Monoclinic W3MoSe7Te from first principles

The starting structure is that of WSe2 (P6_3/mmc), with 1/8 of the Se replaced by Te and 1/4 of the W replaced by Mo in one ordered arrangement.

How was it computed?
The geometry is from rVV10 (420 eV cutoff) under symmetry constraints. Single-point runs followed with the hybrid PBE0 and r2SCAN+rVV10.

Computing times, on virtual CPUs of a shared Intel Xeon (Granite Rapids) server
Method | k-points | One run
rVV10 | 8×5×8 | 3.8 min on 4 CPUs
r2SCAN+rVV10 | 8×5×8 | 2.9 min on 4 CPUs
PBE0 | 4×3×4 | 5.7 min on 4 CPUs
One run is the wall time to compute the 12-atom cell from scratch, at fixed geometry with those k-points, plus any analysis of its bands, orbitals and charges, which differs between methods.

The PBE0 k-mesh misses a band edge, which was reached by a step of 0.21 eV along the rVV10 bands. Spin-orbit coupling is left out of the properties listed below, though the crystal holds Te and W. The geometry comes from the rVV10 functional, which tends to make lattice constants too large, by up to about 3%. A review of the runs doubts the band gap from rVV10, r2SCAN+rVV10 and PBE0, as the k-points may have missed a band edge, or a crossing of bands.

What does the calculation predict?
Property | Method and value
Band gap (eV) | rVV10 gives 0.84, PBE0 gives 2.02, r2SCAN+rVV10 gives 0.99
Formation energy (eV/atom) | rVV10 gives −0.428
Volume per atom (Å³) | rVV10 gives 22.06
Harmonic-mean hole mass (m_e) | rVV10 gives 0.99

In rVV10 the gap is indirect; the conduction edge is mainly W d and Mo d. The tight-binding model GFN1-xTB disagrees on the volume per atom, giving 19.03 Å³.

Where are the atoms?
The crystal is monoclinic (Cm). Its primitive cell in POSCAR format:
W3MoSe7Te
1.0
0 3.3841 0
-5.8519 0 0
2.9209 -1.692 13.3695
Se Mo Te W
7 1 1 3
Direct
0.0598 0.3939 0.1196
0.8138 0.4798 0.6276
0.9397 0.6067 0.8795
0.5582 0.89 0.1164
0.3136 0.9817 0.6273
0.6849 0.0181 0.3699
0.4399 0.1064 0.8798
0.1218 0.7934 0.2437
0.1931 0.5272 0.3863
0.6214 0.2823 0.2428
0.3766 0.7105 0.7533
0.8769 0.2099 0.7537